Relaxed structures: CaSe

In CaSe, every Ca atom was replaced by Mg or Sr. Each began in the structure of CaSe, and the atoms and the lattice relaxed within its symmetry.

SrSe (Fm-3m), held on the lattice of CaSe, relaxed in PBEsol (VASP):
{"group": "Fm-3m", "cell": {"a": 5.876}, "sites": [["Se", "4b", 0, 0, 0.5], ["Sr", "4a", 0, 0, 0]]}

SrSe (Fm-3m), held on the lattice of CaSe, relaxed in LDA (Quantum ESPRESSO):
{"group": "Fm-3m", "cell": {"a": 5.791}, "sites": [["Se", "4b", 0, 0, 0.5], ["Sr", "4a", 0, 0, 0]]}
